Relaxed structures: WMo

The outermost plane of Mo on both faces of a (001) film of WMo was replaced by Nb, Ta or Re. The film has 12 atoms in its cell. They relaxed, at the in-plane lattice that an earlier step gave it.

A (001) film of WMo, about 13 Å thick ({110} on the underlying cubic axes), relaxed in PBEsol (VASP):
12
Lattice="4.4432 0 0 0 3.1381 0 0 0 24.123" pbc="T T F"
W 3.332 0 6.611
Mo 1.111 1.569 6.555
W 1.111 0 8.705
Mo 3.332 1.569 8.721
Mo 3.332 0 10.947
W 1.111 1.569 10.947
Mo 1.111 0 13.176
W 3.332 1.569 13.176
W 3.332 0 15.418
Mo 1.111 1.569 15.402
W 1.111 0 17.512
Mo 3.332 1.569 17.568

A (001) film of WMo, about 13 Å thick ({110} on the underlying cubic axes), relaxed in r2SCAN (VASP):
12
Lattice="4.4432 0 0 0 3.1381 0 0 0 24.123" pbc="T T F"
Mo 1.111 1.569 6.51
W 3.332 0 6.58
W 1.111 0 8.685
Mo 3.332 1.569 8.694
Mo 3.332 0 10.942
W 1.111 1.569 10.936
Mo 1.111 0 13.181
W 3.332 1.569 13.187
W 3.332 0 15.438
Mo 1.111 1.569 15.429
W 1.111 0 17.543
Mo 3.332 1.569 17.613

A (001) film of WMo, about 13 Å thick ({110} on the underlying cubic axes), with Nb for the outermost Mo, relaxed in PBEsol (VASP) (doubtful: the result may have an error that comes from the set-up or the analysis):
12
Lattice="4.4432 0 0 0 3.1381 0 0 0 23.9979" pbc="T T F"
Nb 1.111 1.569 6.365
W 3.332 0 6.551
W 1.111 0 8.666
Mo 3.332 1.569 8.652
Mo 3.332 0 10.891
W 1.111 1.569 10.885
Mo 1.111 0 13.107
W 3.332 1.569 13.113
W 3.332 0 15.332
Mo 1.111 1.569 15.346
W 1.111 0 17.447
Nb 3.332 1.569 17.633

A (001) film of WMo, about 13 Å thick ({110} on the underlying cubic axes), with Ta for the outermost Mo, relaxed in PBEsol (VASP) (doubtful: the result may have an error that comes from the set-up or the analysis):
12
Lattice="4.4432 0 0 0 3.1381 0 0 0 23.9979" pbc="T T F"
Ta 1.111 1.569 6.374
W 3.332 0 6.526
Mo 3.332 1.569 8.645
W 1.111 0 8.668
Mo 3.332 0 10.888
W 1.111 1.569 10.887
Mo 1.111 0 13.11
W 3.332 1.569 13.111
W 3.332 0 15.329
Mo 1.111 1.569 15.353
W 1.111 0 17.472
Ta 3.332 1.569 17.624

A (001) film of WMo, about 13 Å thick ({110} on the underlying cubic axes), with Re for the outermost Mo, relaxed in PBEsol (VASP):
12
Lattice="4.4432 0 0 0 3.1381 0 0 0 23.9979" pbc="T T F"
W 3.332 0 6.487
Re 1.111 1.569 6.558
W 1.111 0 8.645
Mo 3.332 1.569 8.639
Mo 3.332 0 10.883
W 1.111 1.569 10.887
Mo 1.111 0 13.115
W 3.332 1.569 13.111
W 3.332 0 15.353
Mo 1.111 1.569 15.359
Re 3.332 1.569 17.44
W 1.111 0 17.511

A (001) film of WMo, about 13 Å thick ({110} on the underlying cubic axes), with Re for the outermost Mo, relaxed in r2SCAN (VASP):
12
Lattice="4.4432 0 0 0 3.1381 0 0 0 23.9979" pbc="T T F"
W 3.332 0 6.456
Re 1.111 1.569 6.534
W 1.111 0 8.621
Mo 3.332 1.569 8.614
Mo 3.332 0 10.878
W 1.111 1.569 10.875
Mo 1.111 0 13.12
W 3.332 1.569 13.123
W 3.332 0 15.377
Mo 1.111 1.569 15.384
W 1.111 0 17.542
Re 3.332 1.569 17.464
